Relaxed structures: PbSn2ZnS4

In PbSn2ZnS4, a fraction x of the S atoms was replaced by Se. Every composition used one cell of 8 atoms with 4 of these sites, and the atoms and the lattice relaxed.

PbSn2ZnS4 (Cm), relaxed in LDA (VASP):
{"group": "Cm", "cell": {"a": 14.915, "b": 3.942, "c": 6.475, "beta": 102.92}, "sites": [["Pb", "2a", 0.0095, 0, 0.0343], ["S", "2a", 0.094, 0.5, 0.7706], ["S", "2a", 0.1739, 0, 0.3471], ["S", "2a", 0.369, 0.5, 0.6233], ["S", "2a", 0.4155, 0, 0.1949], ["Sn", "2a", 0.2161, 0, 0.7518], ["Sn", "2a", 0.2731, 0.5, 0.2232], ["Zn", "2a", 0.4489, 0, 0.5548]]}

PbSn2ZnS4 (Cm), relaxed in r2SCAN+rVV10+SOC (our DFT code):
{"group": "Cm", "cell": {"a": 15.29, "b": 3.952, "c": 6.793, "beta": 104.3}, "sites": [["Pb", "2a", 0.0058, 0, 0.0418], ["S", "2a", 0.0956, 0.5, 0.7608], ["S", "2a", 0.1718, 0, 0.3553], ["S", "2a", 0.3754, 0.5, 0.6114], ["S", "2a", 0.4197, 0, 0.194], ["Sn", "2a", 0.21, 0, 0.7472], ["Sn", "2a", 0.2695, 0.5, 0.2448], ["Zn", "2a", 0.4522, 0, 0.5447]]}

PbSn2ZnS4 (Cm), relaxed in PBEsol0+SOC (our DFT code):
{"group": "Cm", "cell": {"a": 15.226, "b": 3.926, "c": 6.748, "beta": 104.38}, "sites": [["Pb", "2a", 0.0056, 0, 0.0426], ["S", "2a", 0.0961, 0.5, 0.7614], ["S", "2a", 0.1723, 0, 0.3553], ["S", "2a", 0.3749, 0.5, 0.6109], ["S", "2a", 0.4199, 0, 0.1922], ["Sn", "2a", 0.2098, 0, 0.7477], ["Sn", "2a", 0.2694, 0.5, 0.2451], ["Zn", "2a", 0.452, 0, 0.5449]]}

PbSn2ZnSeS3 (Cm), relaxed in r2SCAN (our DFT code):
{"group": "Cm", "cell": {"a": 15.572, "b": 4.042, "c": 6.839, "beta": 103.0}, "sites": [["Pb", "2a", 0.008, 0, 0.0474], ["S", "2a", 0.0938, 0.5, 0.755], ["S", "2a", 0.1732, 0, 0.351], ["S", "2a", 0.4222, 0, 0.1962], ["Se", "2a", 0.3736, 0.5, 0.6249], ["Sn", "2a", 0.2047, 0, 0.7393], ["Sn", "2a", 0.2698, 0.5, 0.2444], ["Zn", "2a", 0.4547, 0, 0.5419]]}

PbSn2ZnSeS3 (Cm), relaxed in PBEsol (our DFT code):
{"group": "Cm", "cell": {"a": 15.201, "b": 4.037, "c": 6.521, "beta": 101.76}, "sites": [["Pb", "2a", 0.4882, 0.5, 0.9572], ["S", "2a", 0.0829, 0.5, 0.8057], ["S", "2a", 0.3245, 0.5, 0.657], ["S", "2a", 0.407, 0, 0.2333], ["Se", "2a", 0.134, 0, 0.3649], ["Sn", "2a", 0.2266, 0, 0.7796], ["Sn", "2a", 0.2889, 0.5, 0.2539], ["Zn", "2a", 0.0479, 0.5, 0.4483]]}

PbSn2ZnSeS3 (Cm), relaxed in r2SCAN+rVV10+SOC (our DFT code):
{"group": "Cm", "cell": {"a": 15.383, "b": 4.025, "c": 6.717, "beta": 102.62}, "sites": [["Pb", "2a", 0.0087, 0, 0.0457], ["S", "2a", 0.0946, 0.5, 0.7576], ["S", "2a", 0.1731, 0, 0.3506], ["S", "2a", 0.4203, 0, 0.1937], ["Se", "2a", 0.3713, 0.5, 0.6268], ["Sn", "2a", 0.2078, 0, 0.7448], ["Sn", "2a", 0.2696, 0.5, 0.2365], ["Zn", "2a", 0.4546, 0, 0.5442]]}

PbSn2ZnSeS3 (Cm), relaxed in HSE06 (our DFT code):
{"group": "Cm", "cell": {"a": 15.564, "b": 4.049, "c": 6.845, "beta": 102.91}, "sites": [["Pb", "2a", 0.0077, 0, 0.0477], ["S", "2a", 0.0945, 0.5, 0.7564], ["S", "2a", 0.1733, 0, 0.3502], ["S", "2a", 0.422, 0, 0.195], ["Se", "2a", 0.3727, 0.5, 0.6255], ["Sn", "2a", 0.2049, 0, 0.7376], ["Sn", "2a", 0.2701, 0.5, 0.2452], ["Zn", "2a", 0.4547, 0, 0.5423]]}

PbSn2ZnSeS3 (Cm), relaxed in PBEsol0+SOC (our DFT code):
{"group": "Cm", "cell": {"a": 15.302, "b": 3.999, "c": 6.664, "beta": 102.66}, "sites": [["Pb", "2a", 0.0084, 0, 0.046], ["S", "2a", 0.0952, 0.5, 0.7587], ["S", "2a", 0.1736, 0, 0.3502], ["S", "2a", 0.4204, 0, 0.1922], ["Se", "2a", 0.3706, 0.5, 0.6267], ["Sn", "2a", 0.2079, 0, 0.745], ["Sn", "2a", 0.2695, 0.5, 0.2361], ["Zn", "2a", 0.4543, 0, 0.545]]}

PbSn2ZnSe2S2 (Cm), relaxed in PBEsol (our DFT code):
{"group": "Cm", "cell": {"a": 15.3, "b": 4.059, "c": 6.826, "beta": 105.12}, "sites": [["Pb", "2a", 0.0086, 0, 0.0346], ["S", "2a", 0.1721, 0, 0.3515], ["S", "2a", 0.3736, 0.5, 0.6186], ["Se", "2a", 0.0998, 0.5, 0.7796], ["Se", "2a", 0.4109, 0, 0.1822], ["Sn", "2a", 0.2222, 0, 0.7413], ["Sn", "2a", 0.2659, 0.5, 0.2417], ["Zn", "2a", 0.4468, 0, 0.5504]]}

PbSn2ZnSe2S2 (Cm), relaxed in LDA (VASP):
{"group": "Cm", "cell": {"a": 15.155, "b": 4.028, "c": 6.709, "beta": 104.79}, "sites": [["Pb", "2a", 0.0097, 0, 0.0323], ["S", "2a", 0.1725, 0, 0.3506], ["S", "2a", 0.3715, 0.5, 0.6209], ["Se", "2a", 0.0993, 0.5, 0.7799], ["Se", "2a", 0.4108, 0, 0.1833], ["Sn", "2a", 0.2244, 0, 0.7446], ["Sn", "2a", 0.266, 0.5, 0.2349], ["Zn", "2a", 0.4457, 0, 0.5535]]}

PbSn2ZnSe2S2 (Cm), relaxed in r2SCAN+rVV10+SOC (our DFT code):
{"group": "Cm", "cell": {"a": 15.555, "b": 4.038, "c": 6.992, "beta": 105.71}, "sites": [["Pb", "2a", 0.0074, 0, 0.0404], ["S", "2a", 0.1718, 0, 0.3569], ["S", "2a", 0.3766, 0.5, 0.6104], ["Se", "2a", 0.0991, 0.5, 0.7703], ["Se", "2a", 0.4144, 0, 0.1835], ["Sn", "2a", 0.217, 0, 0.7405], ["Sn", "2a", 0.2653, 0.5, 0.2532], ["Zn", "2a", 0.4484, 0, 0.545]]}

PbSn2ZnSe2S2 (Cm), relaxed in HSE06 (our DFT code):
{"group": "Cm", "cell": {"a": 15.724, "b": 4.074, "c": 7.089, "beta": 105.93}, "sites": [["Pb", "2a", 0.0071, 0, 0.0429], ["S", "2a", 0.1725, 0, 0.3569], ["S", "2a", 0.378, 0.5, 0.6094], ["Se", "2a", 0.0987, 0.5, 0.7701], ["Se", "2a", 0.4147, 0, 0.1827], ["Sn", "2a", 0.2139, 0, 0.7355], ["Sn", "2a", 0.2666, 0.5, 0.2601], ["Zn", "2a", 0.4486, 0, 0.5423]]}

PbSn2ZnSe2S2 (Cm), relaxed in PBEsol0+SOC (our DFT code):
{"group": "Cm", "cell": {"a": 15.489, "b": 4.013, "c": 6.937, "beta": 105.72}, "sites": [["Pb", "2a", 0.0075, 0, 0.0413], ["S", "2a", 0.1725, 0, 0.3565], ["S", "2a", 0.3759, 0.5, 0.6102], ["Se", "2a", 0.0994, 0.5, 0.7709], ["Se", "2a", 0.4144, 0, 0.1817], ["Sn", "2a", 0.2168, 0, 0.7409], ["Sn", "2a", 0.2655, 0.5, 0.2532], ["Zn", "2a", 0.4481, 0, 0.5453]]}

PbSn2ZnSe3S (Cm), relaxed in PBEsol (our DFT code):
{"group": "Cm", "cell": {"a": 15.589, "b": 4.074, "c": 6.872, "beta": 105.08}, "sites": [["Pb", "2a", 0.0046, 0, 0.0267], ["S", "2a", 0.3763, 0.5, 0.6125], ["Se", "2a", 0.098, 0.5, 0.7815], ["Se", "2a", 0.1705, 0, 0.3515], ["Se", "2a", 0.4134, 0, 0.1829], ["Sn", "2a", 0.2184, 0, 0.7567], ["Sn", "2a", 0.2709, 0.5, 0.2393], ["Zn", "2a", 0.448, 0, 0.549]]}

PbSn2ZnSe3S (Cm), relaxed in r2SCAN+rVV10+SOC (our DFT code):
{"group": "Cm", "cell": {"a": 15.814, "b": 4.058, "c": 7.05, "beta": 105.78}, "sites": [["Pb", "2a", 0.0032, 0, 0.033], ["S", "2a", 0.379, 0.5, 0.605], ["Se", "2a", 0.0978, 0.5, 0.7742], ["Se", "2a", 0.1697, 0, 0.3551], ["Se", "2a", 0.4164, 0, 0.1851], ["Sn", "2a", 0.214, 0, 0.7529], ["Sn", "2a", 0.2701, 0.5, 0.2503], ["Zn", "2a", 0.4498, 0, 0.5444]]}

PbSn2ZnSe3S (Cm), relaxed in HSE06 (our DFT code):
{"group": "Cm", "cell": {"a": 16.118, "b": 4.089, "c": 7.132, "beta": 106.21}, "sites": [["Pb", "2a", 0.0032, 0, 0.0363], ["S", "2a", 0.3818, 0.5, 0.6042], ["Se", "2a", 0.0964, 0.5, 0.7727], ["Se", "2a", 0.1717, 0, 0.3568], ["Se", "2a", 0.4163, 0, 0.1812], ["Sn", "2a", 0.2093, 0, 0.7511], ["Sn", "2a", 0.2715, 0.5, 0.2586], ["Zn", "2a", 0.4499, 0, 0.5393]]}

PbSn2ZnSe3S (Cm), relaxed in PBEsol0+SOC (our DFT code):
{"group": "Cm", "cell": {"a": 15.789, "b": 4.03, "c": 6.986, "beta": 105.88}, "sites": [["Pb", "2a", 0.0034, 0, 0.0342], ["S", "2a", 0.3787, 0.5, 0.6047], ["Se", "2a", 0.0978, 0.5, 0.7744], ["Se", "2a", 0.1708, 0, 0.3554], ["Se", "2a", 0.4163, 0, 0.1822], ["Sn", "2a", 0.2132, 0, 0.7548], ["Sn", "2a", 0.2702, 0.5, 0.2505], ["Zn", "2a", 0.4495, 0, 0.5439]]}

PbSn2ZnSe4 (Cm), relaxed in PBEsol (our DFT code):
{"group": "Cm", "cell": {"a": 15.625, "b": 4.145, "c": 6.781, "beta": 103.26}, "sites": [["Pb", "2a", 0.0085, 0, 0.0326], ["Se", "2a", 0.0971, 0.5, 0.7779], ["Se", "2a", 0.1723, 0, 0.3462], ["Se", "2a", 0.3692, 0.5, 0.6262], ["Se", "2a", 0.4144, 0, 0.1855], ["Sn", "2a", 0.2179, 0, 0.7545], ["Sn", "2a", 0.2709, 0.5, 0.2257], ["Zn", "2a", 0.4498, 0, 0.5514]]}

PbSn2ZnSe4 (Cm), relaxed in LDA (VASP):
{"group": "Cm", "cell": {"a": 15.455, "b": 4.113, "c": 6.68, "beta": 102.97}, "sites": [["Pb", "2a", 0.0092, 0, 0.0304], ["Se", "2a", 0.0968, 0.5, 0.7784], ["Se", "2a", 0.1723, 0, 0.3458], ["Se", "2a", 0.3674, 0.5, 0.6275], ["Se", "2a", 0.4139, 0, 0.1866], ["Sn", "2a", 0.2202, 0, 0.7577], ["Sn", "2a", 0.2708, 0.5, 0.2195], ["Zn", "2a", 0.4493, 0, 0.5542]]}

PbSn2ZnSe4 (Cm), relaxed in r2SCAN+rVV10+SOC (our DFT code):
{"group": "Cm", "cell": {"a": 15.856, "b": 4.13, "c": 6.975, "beta": 104.12}, "sites": [["Pb", "2a", 0.0059, 0, 0.0371], ["Se", "2a", 0.0975, 0.5, 0.7711], ["Se", "2a", 0.1705, 0, 0.3511], ["Se", "2a", 0.3747, 0.5, 0.6189], ["Se", "2a", 0.4169, 0, 0.1854], ["Sn", "2a", 0.213, 0, 0.7507], ["Sn", "2a", 0.2692, 0.5, 0.2413], ["Zn", "2a", 0.4523, 0, 0.5444]]}

PbSn2ZnSe4 (Cm), relaxed in HSE06 (our DFT code):
{"group": "Cm", "cell": {"a": 16.054, "b": 4.16, "c": 7.093, "beta": 104.44}, "sites": [["Pb", "2a", 0.0052, 0, 0.0395], ["Se", "2a", 0.0971, 0.5, 0.7701], ["Se", "2a", 0.1712, 0, 0.3511], ["Se", "2a", 0.3765, 0.5, 0.6182], ["Se", "2a", 0.4174, 0, 0.185], ["Sn", "2a", 0.2098, 0, 0.745], ["Sn", "2a", 0.2703, 0.5, 0.2495], ["Zn", "2a", 0.4524, 0, 0.5415]]}

PbSn2ZnSe4 (Cm), relaxed in PBEsol0+SOC (our DFT code):
{"group": "Cm", "cell": {"a": 15.773, "b": 4.104, "c": 6.913, "beta": 104.15}, "sites": [["Pb", "2a", 0.0058, 0, 0.0377], ["Se", "2a", 0.098, 0.5, 0.7719], ["Se", "2a", 0.1712, 0, 0.3508], ["Se", "2a", 0.3738, 0.5, 0.6187], ["Se", "2a", 0.4168, 0, 0.1837], ["Sn", "2a", 0.2132, 0, 0.7516], ["Sn", "2a", 0.2692, 0.5, 0.2405], ["Zn", "2a", 0.452, 0, 0.545]]}
